BaSr2Ru3O9 (R3m)

BaSr2Ru3O9 was derived from BaRuO3 (R-3m) by replacing 66.7% of the Ba by Sr in an ordered pattern.

r2SCAN: meta-GGA DFT (VASP), gave the structure
SevenNet-0: machine-learned potential, relaxed for itself

Computing times, on virtual CPUs of a shared Intel Xeon server
Method | k-points | One run
r2SCAN (VASP) | 7×7×7 | not given
r2SCAN (GPAW) | 7×7×7 | 15 min on 8 CPUs
MS1 (VASP) | 7×7×7 | not given
HSE06 (VASP) | 6×6×6 | not given
SevenNet-0 | n/a | under 1 s on 1 CPU
One run is the wall time to compute the 15-atom cell from scratch, at fixed geometry with those k-points, plus any analysis of its bands, orbitals and charges, which differs between methods. HSE06 (VASP) takes its exact exchange from every second k-point along each axis.

A machine-learned potential finds that this structure, once disturbed, distorts and gains at least 10 meV per atom. The density of states is a broadened average over interpolated bands, and can be 20% or more from the value at the Fermi level itself. The k-mesh alone can make changes of about 3% in the density of states, so its trend here is hardly resolved.

Property | r2SCAN | SevenNet-0
Formation energy (eV/atom) | −2.020 | −1.787
Volume per atom (Å³) | 13.15 | 13.76
Density of states within 0.4 eV of E_F (states/eV per atom) | 0.59 | n/a

It has no band gap in r2SCAN, and the states at the Fermi level are mainly Ru d and O p. PBEsol+DMFT in the program w2dynamics has no result, as it moved more charge than its fixed density allows.

At 0 K, SevenNet-0 finds it unstable, with imaginary vibration at the zone centre (down to 101i cm⁻¹).

The crystal is trigonal (R3m). Its primitive cell in extended XYZ format, in Å:
15
Lattice="-2.8197 4.8838 0 2.8197 4.8838 0 -2.8197 -1.6279 -7.1633" pbc="T T T"
O -2.82 3.277 -7.142
O -1.428 5.687 -7.142
O -4.211 5.687 -7.142
O -1.481 0.855 -2.348
O -1.366 7.3 -4.87
O -2.82 3.174 -2.348
O 0 4.934 -4.87
O -1.339 5.739 -2.348
O -1.454 2.417 -4.87
Ru -2.82 1.628 -3.609
Ru -2.82 1.628 -6.102
Ru 0 6.512 -1.083
Sr 0 3.256 -6.984
Sr -2.82 4.884 -4.711
Ba 0 3.256 -2.484